NbRu2Ta (Fm-3m)

NbRu2Ta was built from NbRu2Al (Fm-3m) by replacing Al by Ta.

We optimised the atoms and lattice with plane-wave PBEsol in VASP, keeping the symmetry. For comparison we relaxed it with the machine-learned potential PET-OMAD-S and LDA (GPAW).

Computing times, on virtual CPUs of a shared Intel Xeon server
Method | k-points | One run
PBEsol (VASP) | 10×10×10 | not given
LDA (GPAW) | 10×10×10 | 65 s on 2 CPUs
PET-OMAD-S | n/a | under 1 s on 1 CPU
One run is the wall time to compute the 4-atom cell from scratch, at fixed geometry with those k-points, plus any analysis of its bands, orbitals and charges, which differs between methods.

A machine-learned potential finds that this structure, once disturbed, distorts and gains at least 44 meV per atom. The Fermi velocity is from interpolated bands, which at times puts it 10 to 20% too low. The density of states is a broadened average over interpolated bands, and can be 20% or more from the value at the Fermi level itself.

The crystal is cubic, Fm-3m (No. 225), with a = 6.277 Å. Its sites are Ta 4a (0, 0, 0); Nb 4b (0, 0, 1/2); Ru 8c (1/4, 1/4, 1/4).

At 0 K, PBEsol finds it unstable against strain.

Property | PBEsol | PET-OMAD-S | LDA
Formation energy (eV/atom) | −0.205 | −0.229 | −0.189
Volume per atom (Å³) | 15.46 | 15.46 | 15.11
Density of states at E_F (states/eV per atom) | 1.56 | n/a | 1.51
Highest phonon at Γ (cm⁻¹) | 150 | 184 | 147
Mean Fermi velocity (10⁵ m/s) | 3.0 | n/a | 3.1

It has no band gap in PBEsol, and the states at the Fermi level are mainly Ru d and Nb d.